Zr6CuAuAl4 (I4/mmm)

Zr6CuAuAl4 was derived from Sc3CuAl2 (P4/mmm) by replacing 50% of the Cu by Au in an ordered pattern, then replacing Sc by Zr.

Our DFT code relaxed the cell in r2SCAN, with our DFT code's soft PAW datasets, plane waves to 500 eV, Gaussian smearing of 0.1 eV. A copy was also relaxed with the hybrid HSEsol (our DFT code) and PBEsol (our DFT code).

Computing times, on virtual CPUs of a shared AMD EPYC server
Method | k-points | One run
r2SCAN (our DFT code) | 7×7×7 | 74 s on 1 CPU
PBEsol (our DFT code) | 7×7×7 | 40 s on 1 CPU
TASK (VASP) | 7×7×7 | not given
r2SCAN+rVV10 (our DFT code) | 7×7×7 | 66 s on 1 CPU
HSEsol (our DFT code) | 7×7×7 | 47 s on 12 CPUs
One run is the wall time to compute the 12-atom cell from scratch, at fixed geometry with those k-points, plus any analysis of its bands, orbitals and charges, which differs between methods.

The cell's proportions changed by 36% as it relaxed. HSEsol tends to make a metal's bands too wide and its moments too large, so a GGA is often nearer to measurement. HSEsol is HSE06's screened hybrid on PBEsol in place of PBE. The density of states is a broadened average over interpolated bands, and can be 20% or more from the value at the Fermi level itself.

The crystal is tetragonal (I4/mmm). Its primitive cell in extended XYZ format, in Å:
12
Lattice="-3.0439 3.0439 0 -3.0439 -3.0439 0 3.0439 0 12.2118" pbc="T T T"
Al -1.522 -1.522 2.084
Al -1.522 1.522 2.082
Al -1.522 -1.522 10.128
Al -1.522 1.522 10.129
Zr 0 0 0
Zr -3.044 0 0
Zr 0 0 4.124
Zr -3.044 0 4.124
Zr 0 0 8.088
Zr -3.044 0 8.088
Au -1.522 -1.522 6.106
Cu -1.522 1.522 6.106

Property | r2SCAN | HSEsol | PBEsol
Formation energy (eV/atom) | −0.453 | n/a | −0.440
Volume per atom (Å³) | 18.86 | 18.42 | 18.39
Bulk modulus (GPa) | 115 | n/a | 117
Density of states within 0.4 eV of E_F (states/eV per atom) | 0.68 | 0.56 | 0.70
Shear modulus (GPa) | 55 | n/a | n/a
Debye temperature from elasticity (K) | 356 | n/a | n/a
Highest phonon at Γ (cm⁻¹) | n/a | n/a | 314

It has no band gap in r2SCAN, and the states at the Fermi level are mainly Zr d. It has none in HSEsol either. The machine-learned potential PET-OMat-S has no result, as it relaxes the parent to another structure.

At 0 K, PBEsol finds no imaginary vibration at the zone centre.